Relaxed structures: Sc3In3Al2N8

One point defect at a time was put into Sc3In3Al2N8: Sc-on-Al antisite (site 1 of 2); In vacancy; O interstitial. The perfect cell has 32 atoms. Its lattice was held, and the atoms relaxed.

Sc3In3Al2N8 (P3m1), relaxed in HSE06:
{"group": "P3m1", "cell": {"a": 6.855, "c": 5.356}, "sites": [["Al", "1a", 0, 0, 0.5009], ["Al", "1c", "2/3", "1/3", 0.996], ["In", "3d", 0.5026, 0.0051, 0.4941], ["N", "1a", 0, 0, 0.8549], ["N", "1c", "2/3", "1/3", 0.3459], ["N", "3d", 0.1525, 0.3049, 0.3837], ["N", "3d", 0.5099, 0.0199, 0.8996], ["Sc", "3d", 0.1628, 0.3256, 0.9901]]}

A neutral Sc-on-Al antisite (site 1 of 2) in Sc3In3Al2N8 (P3m1), 32-atom cell, relaxed in r2SCAN:
{"group": "P3m1", "cell": {"a": 6.866, "c": 10.733}, "sites": [["Al", "1a", 0, 0, 0.753], ["Al", "1c", "2/3", "1/3", 0.4975], ["Al", "1c", "2/3", "1/3", 0.9975], ["In", "3d", 0.5022, 0.0044, 0.2477], ["In", "3d", 0.5035, 0.0071, 0.7473], ["N", "1a", 0, 0, 0.4394], ["N", "1a", 0, 0, 0.9299], ["N", "1c", "2/3", "1/3", 0.1728], ["N", "1c", "2/3", "1/3", 0.6711], ["N", "3d", 0.1521, 0.3042, 0.6956], ["N", "3d", 0.1633, 0.3265, 0.1845], ["N", "3d", 0.51, 0.0199, 0.451], ["N", "3d", 0.5116, 0.0232, 0.9478], ["Sc", "1a", 0, 0, 0.2458], ["Sc", "3d", 0.1637, 0.3274, 0.5002], ["Sc", "3d", 0.1651, 0.3302, 0.9904]]}

A neutral Sc-on-Al antisite (site 1 of 2) in Sc3In3Al2N8 (P3m1), 32-atom cell, relaxed in PBEsol:
{"group": "P3m1", "cell": {"a": 6.849, "c": 10.691}, "sites": [["Al", "1a", 0, 0, 0.7529], ["Al", "1c", "2/3", "1/3", 0.497], ["Al", "1c", "2/3", "1/3", 0.9971], ["In", "3d", 0.502, 0.004, 0.2478], ["In", "3d", 0.5032, 0.0063, 0.7473], ["N", "1a", 0, 0, 0.4394], ["N", "1a", 0, 0, 0.9309], ["N", "1c", "2/3", "1/3", 0.1734], ["N", "1c", "2/3", "1/3", 0.6717], ["N", "3d", 0.1524, 0.3047, 0.6948], ["N", "3d", 0.163, 0.3259, 0.1843], ["N", "3d", 0.5092, 0.0185, 0.4512], ["N", "3d", 0.5108, 0.0217, 0.9482], ["Sc", "1a", 0, 0, 0.2459], ["Sc", "3d", 0.1638, 0.3276, 0.4997], ["Sc", "3d", 0.1651, 0.3303, 0.9905]]}

A neutral Sc-on-Al antisite (site 1 of 2) in Sc3In3Al2N8 (P3m1), 32-atom cell, relaxed in r2SCAN+rVV10:
{"group": "P3m1", "cell": {"a": 6.856, "c": 10.697}, "sites": [["Al", "1a", 0, 0, 0.753], ["Al", "1c", "2/3", "1/3", 0.4974], ["Al", "1c", "2/3", "1/3", 0.9975], ["In", "3d", 0.5022, 0.0044, 0.2476], ["In", "3d", 0.5035, 0.0069, 0.7471], ["N", "1a", 0, 0, 0.4393], ["N", "1a", 0, 0, 0.9302], ["N", "1c", "2/3", "1/3", 0.173], ["N", "1c", "2/3", "1/3", 0.6712], ["N", "3d", 0.1521, 0.3042, 0.6957], ["N", "3d", 0.1634, 0.3267, 0.1845], ["N", "3d", 0.5099, 0.0199, 0.4512], ["N", "3d", 0.5116, 0.0233, 0.948], ["Sc", "1a", 0, 0, 0.2455], ["Sc", "3d", 0.1638, 0.3275, 0.4999], ["Sc", "3d", 0.1652, 0.3304, 0.9901]]}

A neutral Sc-on-Al antisite (site 1 of 2) in Sc3In3Al2N8 (P3m1), 32-atom cell, relaxed in HSE06:
{"group": "P3m1", "cell": {"a": 6.855, "c": 10.712}, "sites": [["Al", "1a", 0, 0, 0.7527], ["Al", "1c", "2/3", "1/3", 0.4974], ["Al", "1c", "2/3", "1/3", 0.9977], ["In", "3d", 0.5022, 0.0044, 0.2474], ["In", "3d", 0.5037, 0.0074, 0.7473], ["N", "1a", 0, 0, 0.4395], ["N", "1a", 0, 0, 0.9301], ["N", "1c", "2/3", "1/3", 0.1734], ["N", "1c", "2/3", "1/3", 0.6715], ["N", "3d", 0.1527, 0.3054, 0.6956], ["N", "3d", 0.1633, 0.3267, 0.1847], ["N", "3d", 0.5096, 0.0192, 0.4506], ["N", "3d", 0.5113, 0.0226, 0.9476], ["Sc", "1a", 0, 0, 0.2459], ["Sc", "3d", 0.1637, 0.3274, 0.5001], ["Sc", "3d", 0.1651, 0.3301, 0.9905]]}

A neutral In vacancy in Sc3In3Al2N8 (P3m1), 32-atom cell, spin-polarized, relaxed in r2SCAN:
31
Lattice="6.8658 0 0 -3.4329 5.946 0 0 0 10.7326" pbc="T T T"
N 3.498 1.945 1.799
N -1.889 5.055 2.035
N -0.169 1.734 2.057
N 1.847 5.226 2.057
In 3.373 0.035 2.674
In 5.089 3.007 2.674
Al -3.421 5.939 2.718
N -3.399 5.926 4.6
N 3.438 0.112 4.84
N 5.055 2.913 4.84
N 1.871 2.884 5.028
Sc 0 1.918 5.272
Sc -1.742 4.97 5.35
Sc 1.772 4.987 5.272
Al 3.496 1.946 5.359
N 3.451 1.971 7.226
N 0.005 1.796 7.38
N -1.86 5.038 7.442
N 1.88 5.044 7.38
In 3.45 0.011 8.014
In 1.741 2.959 7.993
In 5.149 2.953 8.014
Al -3.432 5.945 8.049
N 6.851 0.008 9.936
N 3.43 0.118 10.174
N 1.818 2.914 10.172
N 5.046 2.916 10.174
Sc -0.003 1.938 10.717
Al 3.423 1.988 10.655
Sc -1.766 4.984 10.65
Sc 1.754 4.979 10.717

A neutral In vacancy in Sc3In3Al2N8 (P3m1), 32-atom cell, spin-polarized, relaxed in PBEsol (doubtful):
31
Lattice="6.8495 0 0 -3.4247 5.9318 0 0 0 10.6907" pbc="T T T"
N 3.491 1.939 1.794
N -0.166 1.725 2.041
N -1.873 5.036 2.024
N 1.848 5.213 2.041
In 3.374 0.035 2.662
In 5.082 2.992 2.662
Al -3.405 5.921 2.713
N -3.389 5.911 4.596
N 3.431 0.102 4.822
N 5.052 2.91 4.822
N 1.853 2.885 5.03
Sc 0.011 1.919 5.254
Al 3.479 1.946 5.323
Sc -1.734 4.955 5.324
Sc 1.768 4.963 5.254
N 3.445 1.966 7.201
N -0.005 1.794 7.355
N -1.857 5.027 7.408
N 1.869 5.039 7.355
In 1.728 2.957 7.938
In 3.436 0.008 7.982
Al 6.847 0.001 8.023
In 5.136 2.952 7.982
N 6.835 0.008 9.912
N 3.419 0.111 10.136
N 1.804 2.913 10.126
N 5.038 2.916 10.136
Al 3.414 1.984 10.611
Sc -1.761 4.971 10.613
Sc -0.005 1.935 10.671
Sc 1.747 4.969 10.671

A neutral In vacancy in Sc3In3Al2N8 (P3m1), 32-atom cell, spin-polarized, relaxed in r2SCAN+rVV10:
31
Lattice="6.8557 0 0 -3.4278 5.9372 0 0 0 10.6967" pbc="T T T"
N 3.483 1.947 1.8
N -1.889 5.049 2.021
N -0.165 1.737 2.063
N 1.841 5.212 2.063
In 3.362 0.035 2.665
In 5.078 3.008 2.665
Al -3.414 5.929 2.709
N -3.389 5.915 4.587
N 3.432 0.11 4.826
N 5.048 2.91 4.826
N 1.87 2.878 4.994
Sc 0.003 1.916 5.243
Sc 1.77 4.977 5.243
Al 3.491 1.943 5.337
Sc -1.737 4.961 5.338
N 3.445 1.969 7.201
N 0.007 1.793 7.351
N -1.854 5.029 7.427
N 1.879 5.034 7.351
Al 0 0 8.02
In 3.45 0.01 7.985
In 5.144 2.944 7.985
In 1.737 2.955 7.965
N 6.837 0.011 9.906
N 3.427 0.119 10.144
N 1.814 2.911 10.139
N 5.038 2.91 10.144
Al 3.416 1.986 10.621
Sc -1.763 4.976 10.605
Sc -0.002 1.936 10.686
Sc 1.75 4.971 10.686

A neutral O interstitial in Sc3In3Al2N8 (P3m1), 32-atom cell, relaxed in r2SCAN:
33
Lattice="6.8658 0 0 -3.4329 5.946 0 0 0 10.7326" pbc="T T T"
Sc 1.79 4.974 0.077
N 3.443 1.964 1.858
N 0.003 1.775 2.072
N -1.873 5.025 2.072
N 1.868 5.019 2.173
In 3.424 0.023 2.677
In 1.753 2.918 2.677
In 5.124 2.934 2.675
Al 3.442 5.927 2.739
N -3.423 5.928 4.617
N 3.414 0.101 4.837
N 1.815 2.871 4.837
N 5.023 2.876 4.838
Sc -0.01 1.919 5.32
Sc -1.755 4.942 5.32
Sc 1.738 4.943 5.267
Al 3.413 1.947 5.374
N 3.395 1.936 7.25
N -0.034 1.785 7.407
N -1.884 4.988 7.407
N 1.822 4.992 7.353
Al 3.386 5.895 7.919
In 5.098 2.919 8.018
In 1.713 2.934 8.057
In -0.015 5.926 8.057
O 1.141 0.635 9.705
N 3.325 5.86 9.847
N 3.561 0.095 10.246
N 5.085 2.912 10.201
N 1.884 3 10.246
Sc 0.037 1.975 10.714
Al 3.472 1.98 10.721
Sc -1.683 4.954 10.714

A neutral O interstitial in Sc3In3Al2N8 (P3m1), 32-atom cell, relaxed in PBEsol:
33
Lattice="6.8495 0 0 -3.4247 5.9318 0 0 0 10.6907" pbc="T T T"
Sc 1.793 4.966 0.074
N 3.434 1.959 1.855
N 0.002 1.775 2.063
N -1.866 5.011 2.063
N 1.862 5.006 2.161
In 3.416 0.02 2.665
In 1.746 2.913 2.665
In 5.113 2.928 2.665
Al -3.415 5.914 2.731
N 3.434 5.913 4.614
N 3.405 0.092 4.82
N 1.803 2.867 4.82
N 5.017 2.873 4.822
Sc 1.73 4.93 5.242
Sc -0.011 1.917 5.298
Al 3.405 1.942 5.347
Sc -1.749 4.928 5.298
N 3.386 1.931 7.228
N 1.809 4.975 7.317
N -0.034 1.784 7.374
N -1.876 4.975 7.374
Al 3.374 5.878 7.879
In 1.705 2.928 8.025
In 5.087 2.913 7.988
In -0.016 5.908 8.025
O 1.144 0.637 9.674
N 3.328 5.852 9.819
N 3.552 0.086 10.207
N 5.078 2.908 10.163
N 1.872 2.997 10.207
Sc 0.036 1.975 10.675
Al 3.461 1.974 10.67
Sc -1.676 4.939 10.675

A neutral O interstitial in Sc3In3Al2N8 (P3m1), 32-atom cell, relaxed in r2SCAN+rVV10:
33
Lattice="6.8557 0 0 -3.4278 5.9372 0 0 0 10.6967" pbc="T T T"
Sc 1.79 4.968 0.077
N 3.438 1.961 1.854
N 0.003 1.772 2.066
N -1.871 5.017 2.066
N 1.865 5.011 2.17
In 3.418 0.022 2.666
In 1.749 2.913 2.666
In 5.117 2.93 2.664
Al 3.437 5.919 2.73
N -3.417 5.919 4.605
N 3.408 0.1 4.823
N 1.812 2.866 4.823
N 5.014 2.871 4.824
Sc 1.734 4.936 5.246
Sc -0.011 1.917 5.3
Sc -1.752 4.933 5.3
Al 3.407 1.943 5.355
N 3.388 1.932 7.229
N 1.819 4.984 7.329
N -0.035 1.783 7.383
N -1.88 4.979 7.383
Al 3.381 5.886 7.891
In 1.708 2.931 8.029
In 5.089 2.914 7.99
In -0.015 5.915 8.029
O 1.143 0.636 9.663
N 3.323 5.853 9.817
N 3.557 0.095 10.214
N 5.078 2.908 10.169
N 1.881 2.997 10.214
Sc 0.037 1.973 10.676
Al 3.467 1.977 10.683
Sc -1.68 4.947 10.676

A neutral O interstitial in Sc3In3Al2N8 (P3m1), 32-atom cell, relaxed in HSE06:
33
Lattice="6.8549 0 0 -3.4274 5.9365 0 0 0 10.7115" pbc="T T T"
Sc 1.789 4.966 0.07
N 3.437 1.96 1.859
N 0.003 1.78 2.07
N -1.863 5.013 2.07
N 1.861 5.008 2.164
In 3.42 0.025 2.671
In 1.752 2.914 2.671
In 5.113 2.928 2.669
Al 3.437 5.918 2.732
N 3.437 5.918 4.611
N 3.409 0.097 4.824
N 1.809 2.868 4.824
N 5.02 2.874 4.826
Sc -0.009 1.915 5.31
Sc -1.753 4.935 5.31
Sc 1.735 4.935 5.258
Al 3.409 1.944 5.362
N 3.392 1.935 7.24
N 1.813 4.981 7.34
N -0.032 1.787 7.395
N -1.875 4.979 7.395
Al 3.379 5.884 7.902
In 1.713 2.928 8.039
In 5.089 2.914 8.004
In -0.014 5.92 8.039
O 1.13 0.628 9.702
N 3.324 5.853 9.831
N 3.554 0.089 10.221
N 5.077 2.907 10.179
N 1.875 2.997 10.221
Sc 0.036 1.974 10.693
Al 3.463 1.975 10.698
Sc -1.679 4.945 10.693
